Monoclinic Y2ScZr3N6 from first principles

The starting structure is a calculated one from the Alexandria database (agm004629301).

Structure relaxed by r2SCAN in our DFT code. Also run on that structure: the hybrid HISS+SOC (our DFT code). Relaxed separately: PBEsol (our DFT code) and the machine-learned potential PET-OMat-S.

Computing times, on virtual CPUs of a shared AMD EPYC server
Method | k-points | One run
r2SCAN (our DFT code) | 7×7×6 | 1.7 min on 1 CPU
r2SCAN (VASP) | 7×7×6 | not given
PBEsol (our DFT code) | 7×7×6 | 63 s on 1 CPU
r2SCAN+SOC (our DFT code) | 7×7×6 | 1.8 min on 2 CPUs
HSE06 (our DFT code) | 7×7×6 | 60 s on 6 CPUs
HISS+SOC (our DFT code) | 7×7×6 | 3.6 min on 16 CPUs
PET-OMat-S | n/a | under 1 s on 1 CPU
One run is the wall time to compute the 12-atom cell from scratch, at fixed geometry with those k-points, plus any analysis of its bands, orbitals and charges, which differs between methods.

HISS+SOC tends to make a metal's bands too wide and its moments too large, so a GGA is often nearer to measurement. HISS is a doubly range-separated hybrid on PBE, with exact exchange only at middle range. The density of states is a broadened average over interpolated bands, and can be 20% or more from the value at the Fermi level itself.

Property | r2SCAN | PBEsol | HISS+SOC | PET-OMat-S
Formation energy (eV/atom) | −2.009 | −1.946 | n/a | −1.852
Volume per atom (Å³) | 12.70 | 12.41 | n/a | 12.78
Bulk modulus (GPa) | n/a | 224 | n/a | 197
Density of states within 0.4 eV of E_F (states/eV per atom) | 0.25 | 0.25 | 0.21 | n/a
Shear modulus (GPa) | n/a | 160 | n/a | 139
Debye temperature from elasticity (K) | n/a | 707 | n/a | 662
Highest phonon at Γ (cm⁻¹) | n/a | 569 | n/a | 547

It has no band gap in r2SCAN. It has none in HSE06 or HISS+SOC either.

At 0 K, PBEsol finds no imaginary vibration at the zone centre.

The crystal is monoclinic (C2/m). Its primitive cell in extended XYZ format, in Å:
12
Lattice="2.8503 -4.938 0.0011 2.8503 4.938 0.0011 -1.9007 0 5.4134" pbc="T T T"
N -0.049 0 3.991
N 3.849 0 1.425
N 0.924 1.602 1.422
N 2.876 -1.602 3.993
N 2.876 1.602 3.993
N 0.924 -1.602 1.422
Sc 0 0 0
Y 2.85 -1.647 0.001
Y 2.85 1.647 0.001
Zr 1.9 0 2.708
Zr 1.9 -3.312 2.708
Zr 1.9 3.312 2.708